Relaxed structures: TaSnSe4

Biaxial strain was applied to a sheet of TaSnSe4 in its plane. Positive strain is tensile. Only the atoms relaxed in the strained cells.

A sheet of TaSnSe4, relaxed in PBEsol (VASP):
12
Lattice="3.5891 0 0 0 12.9353 0 0 0 16.4545" pbc="T T F"
Se 1.795 4.307 6.503
Se 1.795 10.813 6.588
Se 0 1.337 6.708
Se 0 7.338 6.761
Ta 0 3.506 8.184
Sn 0 9.655 8.2
Sn 1.795 0.026 8.255
Ta 1.795 6.176 8.27
Se 1.795 2.344 9.694
Se 1.795 8.344 9.747
Se 0 11.804 9.867
Se 0 5.375 9.952

A sheet of TaSnSe4, relaxed in r2SCAN (VASP):
12
Lattice="3.6655 0 0 0 13.0227 0 0 0 16.4545" pbc="T T F"
Se 1.833 4.343 6.544
Se 1.833 10.867 6.611
Se 0 1.301 6.723
Se 0 7.402 6.762
Ta 0 3.489 8.18
Sn 0 9.724 8.201
Sn 1.833 0.023 8.254
Ta 1.833 6.259 8.275
Se 1.833 2.346 9.693
Se 1.833 8.446 9.732
Se 0 11.903 9.843
Se 0 5.404 9.91

A sheet of TaSnSe4, +1.2% biaxial strain in its plane, relaxed in PBEsol (VASP):
12
Lattice="3.6318 0 0 0 13.0889 0 0 0 16.4545" pbc="T T F"
Se 1.816 4.358 6.527
Se 1.816 10.938 6.603
Se 0 1.358 6.732
Se 0 7.413 6.766
Ta 0 3.537 8.19
Sn 0 9.767 8.196
Sn 1.816 0.029 8.259
Ta 1.816 6.26 8.264
Se 1.816 2.384 9.688
Se 1.816 8.439 9.723
Se 0 5.438 9.927
Se 0 11.947 9.851

A sheet of TaSnSe4, +2.4% biaxial strain in its plane, relaxed in PBEsol (VASP):
12
Lattice="3.6749 0 0 0 13.2441 0 0 0 16.4545" pbc="T T F"
Se 1.837 4.413 6.553
Se 1.837 11.067 6.618
Se 0 1.382 6.756
Se 0 7.487 6.772
Ta 0 3.565 8.194
Sn 0 9.882 8.188
Sn 1.837 0.031 8.267
Ta 1.837 6.348 8.261
Se 1.837 2.426 9.682
Se 1.837 8.531 9.699
Se 0 12.089 9.837
Se 0 5.5 9.901

A sheet of TaSnSe4, +4.8% biaxial strain in its plane, relaxed in PBEsol (VASP):
12
Lattice="3.761 0 0 0 13.5545 0 0 0 16.4545" pbc="T T F"
Se 1.88 4.534 6.6
Se 1.88 11.325 6.648
Se 0 1.437 6.796
Se 0 7.631 6.789
Ta 0 3.621 8.192
Sn 0 10.109 8.17
Sn 1.88 0.036 8.285
Ta 1.88 6.524 8.262
Se 1.88 2.514 9.666
Se 1.88 8.708 9.659
Se 0 12.374 9.806
Se 0 5.611 9.854

A sheet of TaSnSe4, +4.8% biaxial strain in its plane, relaxed in r2SCAN (VASP):
12
Lattice="3.8413 0 0 0 13.646 0 0 0 16.4545" pbc="T T F"
Se 1.921 4.591 6.64
Se 1.921 11.391 6.663
Se 0 1.412 6.797
Se 0 7.703 6.8
Ta 0 3.585 8.168
Sn 0 10.186 8.156
Sn 1.921 0.028 8.299
Ta 1.921 6.629 8.286
Se 1.921 2.511 9.654
Se 1.921 8.802 9.657
Se 0 5.622 9.815
Se 0 12.469 9.791
